Computed properties of Hf2V3N5 (P-6m2)

Hf2V3N5 was built from Nb2Mo3N5 (P-6m2; itself made from MoN by substitution) by replacing Mo by V, then replacing Nb by Hf.

Method
Quantum ESPRESSO relaxed the cell in PBEsol, with GBRV 1.5 ultrasoft PBEsol pseudopotentials, cutoffs of 50 Ry for the orbitals and 400 Ry for the density, and Gaussian smearing of 0.1 eV. A copy was also relaxed with the machine-learned potential SevenNet-l3i5.

Computing times, on virtual CPUs of a shared Intel Xeon server
Method | k-points | One run
PBEsol (Quantum ESPRESSO) | 13×13×3 | 2.1 min on 6 CPUs
r2SCAN (VASP) | 13×13×3 | not given
mTASK (VASP) | 13×13×3 | not given
N12-SX (VASP) | 7×7×1 | not given
HSE06 (VASP) | 7×7×1 | not given
SevenNet-l3i5 | n/a | under 1 s on 1 CPU
PBEsol+DMFT (w2dynamics) | 20×20×4 | not given
One run is the wall time to compute the 10-atom cell from scratch, at fixed geometry with those k-points, plus any analysis of its bands, orbitals and charges, which differs between methods. DMFT's k-points and times are for primitive cells, which can have fewer atoms, and one run covers its bands and all the iterations of its loop.

The density of states is a broadened average over interpolated bands, and can be 20% or more from the value at the Fermi level itself.

Properties
Property | Method and value
Formation energy (eV/atom) | PBEsol gives −1.322, SevenNet-l3i5 gives −1.132
Volume per atom (Å³) | PBEsol gives 9.69, SevenNet-l3i5 gives 10.10
Bulk modulus (GPa) | SevenNet-l3i5 gives 287
Density of states at E_F (states/eV per atom) | PBEsol gives 0.40

It has no band gap in PBEsol, and the states at the Fermi level are mainly V d and Hf d. Dynamical mean-field theory (PBEsol+DMFT in w2dynamics; U = 5.8 eV and J = 0.64 eV on V d; a static U of 6 eV on N p) describes the paramagnet at 600 K. Such results depend on U and J, and some true Mott insulators stay metals. The paramagnet is a Fermi liquid. It has a mass enhancement of 1.1 and no large unscreened d moment.

Stability
At 0 K, SevenNet-l3i5 finds it unstable, with imaginary vibration in a supercell of 40 atoms (down to 159i cm⁻¹).

Structure
{"space_group": "P-6m2 (No. 187)", "abc_angstrom": [2.863, 2.863, 13.651], "angles": [90, 90, 120], "sites": [["N", "2i", 0.6667, 0.3333, 0.3133], ["N", "2i", 0.6667, 0.3333, 0.0923], ["N", "1f", 0.6667, 0.3333, 0.5], ["Hf", "2g", 0, 0, 0.2025], ["V", "2g", 0, 0, 0.4054], ["V", "1a", 0, 0, 0]]}